Relaxed structures: Ni3S2

Films of Ni3S2 with (0001) faces were cut to different thicknesses. Each has the bulk's composition, and bare surfaces. The in-plane lattice was held at the bulk's, and all atoms relaxed.

Ni3S2 (R32), relaxed in r2SCAN (VASP):
{"group": "R32", "cell": {"a": 5.674, "c": 7.057}, "sites": [["Ni", "9e", 0, 0.7446, 0.5], ["S", "6c", 0, 0, 0.2546]]}

The (0001) surface of Ni3S2 (R32), 4.7 Å film, relaxed in r2SCAN (VASP):
10
Lattice="5.6749 0 0 -2.8374 4.9146 0 0 0 16.5433" pbc="T T F"
S 0 3.276 6.35
Ni 2.189 0.277 7.132
Ni 4.341 1.757 7.132
Ni 1.983 2.881 7.132
S 0 0 7.805
S 2.837 1.638 8.739
Ni -0.649 1.361 9.411
Ni 1.983 3.672 9.411
Ni -1.334 4.796 9.411
S 0 3.276 10.193

The (0001) surface of Ni3S2 (R32), 4.7 Å film, relaxed in LDA (SIESTA):
10
Lattice="5.5997 0 0 -2.7998 4.8495 0 0 0 16.5433" pbc="T T F"
S 0 3.233 6.449
Ni 2.172 0.31 7.168
Ni 4.246 1.726 7.168
Ni 1.982 2.814 7.168
S 0 0 7.703
S 2.8 1.616 8.84
Ni -0.628 1.307 9.375
Ni 1.982 3.652 9.375
Ni -1.354 4.74 9.375
S 0 3.233 10.094

The (0001) surface of Ni3S2 (R32), 7.0 Å film, relaxed in r2SCAN (VASP):
15
Lattice="5.6749 0 0 -2.8374 4.9146 0 0 0 18.8775" pbc="T T F"
S 0 3.276 6.426
Ni 2.158 0.306 7.114
Ni 4.331 1.716 7.114
Ni 2.023 2.893 7.114
S 0 0 7.679
S 2.837 1.638 8.697
Ni 1.432 0 9.439
Ni -0.716 1.24 9.439
Ni 2.122 3.675 9.439
S 0 3.276 10.18
S 0 0 11.198
Ni -0.814 2.022 11.764
Ni 1.493 3.199 11.764
Ni -0.679 4.609 11.764
S 2.837 1.638 12.452

The (0001) surface of Ni3S2 (R32), 7.0 Å film, relaxed in LDA (SIESTA):
15
Lattice="5.5997 0 0 -2.7998 4.8495 0 0 0 18.8775" pbc="T T F"
S 0 3.233 6.567
Ni 2.128 0.334 7.162
Ni 4.246 1.676 7.162
Ni 2.025 2.839 7.162
S 0 0 7.668
S 2.8 1.616 8.778
Ni 1.412 0 9.439
Ni -0.706 1.222 9.439
Ni 2.094 3.627 9.439
S 0 3.233 10.099
S 0 0 11.21
Ni -0.775 2.01 11.716
Ni 1.446 3.173 11.716
Ni -0.671 4.515 11.716
S 2.8 1.616 12.311

The (0001) surface of Ni3S2 (R32), 9.3 Å film, relaxed in r2SCAN (VASP):
20
Lattice="5.6749 0 0 -2.8374 4.9146 0 0 0 21.2116" pbc="T T F"
S 0 3.276 6.456
Ni 2.17 0.316 7.127
Ni 4.316 1.721 7.127
Ni 2.026 2.877 7.127
S 0 0 7.647
S 2.837 1.638 8.749
Ni -0.715 1.25 9.437
Ni 2.112 3.67 9.437
Ni -1.397 4.909 9.437
S 0 3.276 10.062
S 0 0 11.149
Ni -0.715 2.026 11.775
Ni 1.44 3.282 11.775
Ni -0.725 4.521 11.775
S 2.837 1.638 12.463
S 0 3.276 13.564
Ni 2.026 0.399 14.085
Ni 4.316 1.555 14.085
Ni 2.17 2.96 14.085
S 0 0 14.755

The (0001) surface of Ni3S2 (R32), 9.3 Å film, relaxed in LDA (SIESTA):
20
Lattice="5.5997 0 0 -2.7998 4.8495 0 0 0 21.2116" pbc="T T F"
S 0 3.233 6.606
Ni 2.142 0.339 7.194
Ni 4.235 1.685 7.194
Ni 2.023 2.825 7.194
S 0 0 7.66
S 2.8 1.616 8.842
Ni -0.703 1.232 9.456
Ni 2.084 3.625 9.456
Ni -1.381 4.842 9.456
S 0 3.233 10.042
S 0 0 11.17
Ni -0.703 2.001 11.755
Ni 1.418 3.241 11.755
Ni -0.716 4.458 11.755
S 2.8 1.616 12.37
S 0 3.233 13.551
Ni 2.023 0.408 14.018
Ni 4.235 1.548 14.018
Ni 2.142 2.894 14.018
S 0 0 14.605
